Monoclinic PbGeO3 from first principles

The starting structure is that of Ga2O3 (C2/m), with Ga replaced by equal parts of Pb and Ge in one ordered arrangement.

Quantum ESPRESSO relaxed the cell in LDA, with GBRV 1.5 ultrasoft LDA pseudopotentials, cutoffs of 40 Ry for the orbitals and 320 Ry for the density, and Gaussian smearing of 0.02 eV. That geometry also served for the hybrid HSE03 (VASP) and r2SCAN (VASP). A copy was also relaxed with the machine-learned potential SevenNet-l3i5.

Computing times, on virtual CPUs of a shared server
Method | k-points | One run
LDA (Quantum ESPRESSO) | 8×4×8 | 2.1 min on 8 CPUs
r2SCAN (VASP) | 8×4×8 | not given
HSE03 (VASP) | 5×2×5 | not given
SevenNet-l3i5 | n/a | under 1 s on 1 CPU
One run is the wall time to compute the 10-atom cell from scratch, at fixed geometry with those k-points, plus any analysis of its bands, orbitals and charges, which differs between methods.

A machine-learned potential finds that this structure, once disturbed, distorts and gains at least 19 meV per atom. Spin-orbit coupling is left out of the properties listed below, though the crystal holds Pb.

The crystal is monoclinic (Cm). Its primitive cell in extended XYZ format, in Å:
10
Lattice="0 2.9569 0 -1.4959 0 7.0749 6.8208 -1.4785 0.0725" pbc="T T T"
O 6.252 0 1.735
O -0.691 1.478 5.195
O 1.653 0 4.624
O 3.851 1.478 3.794
O 3.59 1.478 6.146
O 2.035 0 0.265
Ge 3.467 0 4.94
Ge 0.215 0 5.633
Pb 1.521 1.478 2.014
Pb 4.732 1.478 1.391

Property | LDA | HSE03 | SevenNet-l3i5 | r2SCAN
Band gap (eV) | 0.13 | 0.47 | n/a | 0.26
Formation energy (eV/atom) | −1.536 | n/a | −1.282 | n/a
Volume per atom (Å³) | 14.30 | n/a | 16.10 | n/a

At 0 K, SevenNet-l3i5 finds a vibration that is very soft or unstable.